Crystal record: CdNiCl4 (I-4)

CdNiCl4 was modelled from CdZnCl4 (I-4; itself made from ZnCl2 by substitution) by replacing Zn by Ni.

How was it computed?
We optimised the atoms and lattice with plane-wave PBEsol in GPAW, keeping the symmetry.

Computing times, on virtual CPUs of a shared server
Method | k-points | One run
PBEsol (GPAW) | 9×9×9 | 6 min on 8 CPUs
One run is the wall time to compute the 6-atom cell from scratch, at fixed geometry with those k-points, plus any analysis of its bands, orbitals and charges, which differs between methods.

The cell's proportions changed by 48% as it relaxed. The density of states is a broadened average over interpolated bands, and can be 20% or more from the value at the Fermi level itself. PBEsol often misses the gap of magnetic compounds like this one. Bulk CdNiCl4 was computed with parallel spins. At its relaxed geometry under PBEsol, one antiparallel start ends within 15 meV per magnetic atom, so the true order is left open.

Where are the atoms?
Tetragonal, I-4 (No. 82), with a = 6.303 Å, c = 8.005 Å
Cl 8g (0.267, 0.274, 0.393)
Ni 2a (0, 0, 0)
Cd 2c (0, 1/2, 1/4)

What does the calculation predict?
Method | Formation energy (eV/atom) | Spin moment per atom (μB) | Volume per atom (Å³) | Density of states at E_F (states/eV per atom)
PBEsol | −0.737 | 0.33 | 26.50 | 0.84

It has no band gap in PBEsol, and the states at the Fermi level are mainly Ni d. Local-orbital PBE in the program SIESTA disagrees on the volume per atom, giving 29.44 Å³. The machine-learned potential MACE-MPA-0 has no result, as it relaxes the crystal to another structure.